Crystal record: CuSbTe2 (Pmn21)

This crystal was built from CuSbSe2 (Pmn21; itself made from SnSe by substitution) by replacing Se by Te.

Method
VASP relaxed the cell in PBE+D3(BJ), with PBE PAW potentials (Cu, Sb, Te), a 500 eV cutoff, Gaussian smearing of 0.1 eV.

Computing times, on virtual CPUs of a shared server
Method | k-points | One run
PBE+D3(BJ) (VASP) | 10×3×9 | 3.8 min on 2 CPUs
One run is the wall time to compute the 8-atom cell from scratch, at fixed geometry with those k-points, plus any analysis of its bands, orbitals and charges, which differs between methods.

A machine-learned potential finds that this structure, once disturbed, distorts and gains at least 46 meV per atom. The relaxed crystal lies within 0.1 Å of the higher symmetry Pmmn. In a test of crystals so near a higher symmetry, about one in twenty had stopped over 1 meV per atom short of its minimum. The density of states is a broadened average over interpolated bands, and can be 20% or more from the value at the Fermi level itself.

Properties
Property | PBE+D3(BJ)
Formation energy (eV/atom) | 0.091
Volume per atom (Å³) | 24.26
Density of states at E_F (states/eV per atom) | 0.55

It has no band gap in PBE+D3(BJ).

Stability
In PBE+D3(BJ) it is unstable against its elements.

Structure
{"space_group": "Pmn21 (No. 31)", "abc_angstrom": [3.792, 13.034, 3.926], "angles": [90, 90, 90], "sites": [["Cu", "2a", 0, 0.3846, 0.4962], ["Te", "2a", 0, 0.601, 0.4977], ["Te", "2a", 0, 0.096, 0.998], ["Sb", "2a", 0, 0.7899, 0.008]]}